Relaxed structures: Li2BiNbO6

Films of Li2BiNbO6 with (11-20) faces were cut to different thicknesses. Each has the bulk's composition, and bare surfaces. Indices refer to the conventional cell of the ordered crystal (R-3). The in-plane lattice was held at the bulk's, and all atoms relaxed.

The (11-20) surface of Li2BiNbO6 (R-3), 5.1 Å film, relaxed in LDA (VASP):
20
Lattice="7.6049 -0.0004 0 -0.6343 5.5613 0 0 0 17.459" pbc="T T F"
O 6.575 1.501 6.402
O 3.31 4.539 6.597
Li 2.216 0.118 6.969
Li 5.287 0.25 7.15
O 1.509 2.235 7.216
Nb 7.233 2.568 7.634
O 0.111 4.553 7.725
Bi 3.362 3.056 7.885
O 3.618 1.011 8.071
O 5.437 2.977 8.356
O 5.019 5.364 9.103
O -0.133 1.769 9.388
Bi -0.511 5.286 9.574
O 2.74 3.788 9.734
Nb 3.858 0.212 9.825
O 1.976 0.545 10.243
Li 5.803 2.53 10.309
Li 1.269 2.663 10.49
O 7.146 3.802 10.862
O 4.515 1.279 11.057

The (11-20) surface of Li2BiNbO6 (R-3), 7.7 Å film, relaxed in LDA (VASP):
30
Lattice="7.6049 -0.0004 0 -0.6343 5.5613 0 0 0 20.0333" pbc="T T F"
O 3.666 4.503 6.538
O 6.823 1.142 6.69
O 1.455 2.973 6.781
Li 1.695 5.001 7.25
Li 5.256 5.201 7.354
Bi 3.466 2.814 7.543
Nb -0.235 2.577 7.562
O 5.495 3.073 8.071
O 3.153 0.9 8.303
O 0.004 4.592 8.3
O 0.343 1.908 9.198
O 2.833 3.812 9.236
O 5.617 0.153 9.298
Li 5.661 2.323 9.875
Bi 0 0 10.017
Nb 3.802 0 10.017
Li 1.309 3.238 10.158
O 1.353 5.408 10.736
O 4.138 1.749 10.797
O 6.627 3.653 10.836
O 6.967 0.969 11.733
O 3.817 4.66 11.731
O 1.476 2.488 11.962
Bi 3.505 2.747 12.491
Nb 7.205 2.983 12.472
Li 1.714 0.36 12.679
Li 5.276 0.56 12.783
O 5.516 2.588 13.252
O 0.148 4.419 13.343
O 3.305 1.058 13.495

The (11-20) surface of Li2BiNbO6 (R-3), 10.3 Å film, relaxed in LDA (VASP):
40
Lattice="7.6049 -0.0004 0 -0.6343 5.5613 0 0 0 22.6076" pbc="T T F"
O 6.621 1.544 6.495
O 3.718 4.594 6.586
O 1.531 2.94 6.892
Li 5.252 5.512 7.213
Li 1.755 5.075 7.255
Nb -0.22 2.682 7.61
Bi 3.562 2.918 7.613
O -0.12 4.712 8.042
O 3.167 1.021 8.357
O 5.495 3.083 8.353
O 0.284 1.812 9.176
O 5.582 0.21 9.275
O 2.718 3.864 9.279
Bi 6.918 5.403 9.921
Nb 3.781 0.016 10.047
Li 5.698 2.24 10.035
Li 1.913 2.267 10.131
O 1.903 0.145 10.63
O 4.066 1.773 10.96
O 6.642 3.619 10.958
O 7.024 1.007 11.648
O 3.814 4.722 11.65
O 1.582 2.635 11.977
Li 1.572 0.513 12.476
Li 5.392 0.541 12.573
Nb -0.295 2.764 12.561
Bi 3.538 2.938 12.687
O 5.509 2.57 13.333
O 0.133 4.478 13.328
O 3.201 0.968 13.431
O 0.318 1.759 14.25
O 4.961 5.259 14.255
O 2.971 3.63 14.566
Nb 3.706 0.098 14.997
Bi 6.894 5.423 14.995
Li 5.204 2.83 15.395
Li 1.096 3.267 15.353
O 1.32 5.401 15.716
O 6.738 3.747 16.022
O 4.47 1.236 16.113
